Relaxed structures: PtNi5

In PtNi5, every Ni atom was replaced by Fe or Cu. Each began in the structure of PtNi5, and the atoms and the lattice relaxed within its symmetry.

PtFe5 (Cmmm), spin-polarized, relaxed in PBE (VASP):
{"group": "Cmmm", "cell": {"a": 4.187, "b": 12.386, "c": 2.918}, "sites": [["Fe", "2c", 0, 0.5, 0.5], ["Fe", "4i", 0, 0.3342, 0], ["Fe", "4j", 0, 0.1754, 0.5], ["Pt", "2a", 0, 0, 0]]}

PtCu5 (P2/m), held on the lattice of PtNi5, relaxed in PBE (VASP):
{"group": "P2/m", "cell": {"a": 4.391, "b": 2.606, "c": 6.215, "beta": 90.76}, "sites": [["Cu", "1e", 0.5, 0.5, 0], ["Cu", "2m", 0.3377, 0, 0.6621], ["Cu", "2n", 0.1702, 0.5, 0.3418], ["Pt", "1a", 0, 0, 0]]}
